Computed properties of SnPbGe2Se4 (Pm)

SnPbGe2Se4 was built from SnGeSe2 (Pmn21; itself made from GeSe by substitution) by replacing 50% of the Sn by Pb in an ordered pattern.

rVV10: plane-wave DFT (our DFT code), gave the structure
HSE06: hybrid DFT (VASP), at the rVV10 geometry
r2SCAN+rVV10: meta-GGA DFT (VASP), relaxed for itself

Computing times, on virtual CPUs of a shared Intel Xeon (Granite Rapids) server
Method | k-points | One run
rVV10 (our DFT code) | 7×2×6 | 2.3 min on 1 CPU
r2SCAN+rVV10 (VASP) | 7×2×6 | not given
HSE06 (VASP) | 4×1×3 | not given
One run is the wall time to compute the 8-atom cell from scratch, at fixed geometry with those k-points, plus any analysis of its bands, orbitals and charges, which differs between methods.

The HSE06 k-mesh misses a band edge, which was reached by a step of 0.45 eV along the rVV10 bands. Spin-orbit coupling is left out of the properties listed below, though the crystal holds Pb. In rVV10, the conduction edge lies off the points of symmetry and was only roughly located, which at times puts the electron mass 10% or more off. In rVV10, the valence edge lies off the points of symmetry and was only roughly located, which at times puts the hole mass 10% or more off. The geometry comes from the rVV10 functional, which tends to make lattice constants too large, by up to about 3%.

The crystal is monoclinic (Pm). Its primitive cell in extended XYZ format, in Å:
8
Lattice="4.1407 0 0 0 11.6503 -0.0411 0 -0.0164 4.5234" pbc="T T T"
Ge 0 7.157 0.592
Ge 2.07 4.41 2.866
Se 0 10.41 1.982
Se 2.07 6.986 2.28
Se 2.07 1.328 4.357
Se 0 4.638 0.033
Pb 2.07 10.057 4.052
Sn 0 1.548 1.767

Property | Method and value
Band gap (eV) | rVV10 gives 0.47, HSE06 gives 0.95, r2SCAN+rVV10 gives 0.70
Formation energy (eV/atom) | rVV10 gives −0.369, r2SCAN+rVV10 gives −0.378
Volume per atom (Å³) | rVV10 gives 27.28, r2SCAN+rVV10 gives 25.65
Bulk modulus (GPa) | rVV10 gives 29
Harmonic-mean electron mass (m_e) | rVV10 gives 0.235
Harmonic-mean hole mass (m_e) | rVV10 gives 0.36, r2SCAN+rVV10 gives 0.38

In rVV10 the gap is indirect; the valence edge is mainly Se p. LDA in the program GPAW disagrees on the volume per atom, giving 23.74 Å³.

The polar vibrations of monochalcogenides of Ge, Sn or Pb are sensitive to the pseudopotential, the basis and, with a narrow gap or none, the k-mesh. Under one functional, two programs can differ on them by tens of cm⁻¹, and even on whether the cell is stable, so a difference between methods needn't come from the functional. At 0 K, rVV10 finds no imaginary vibration at the zone centre.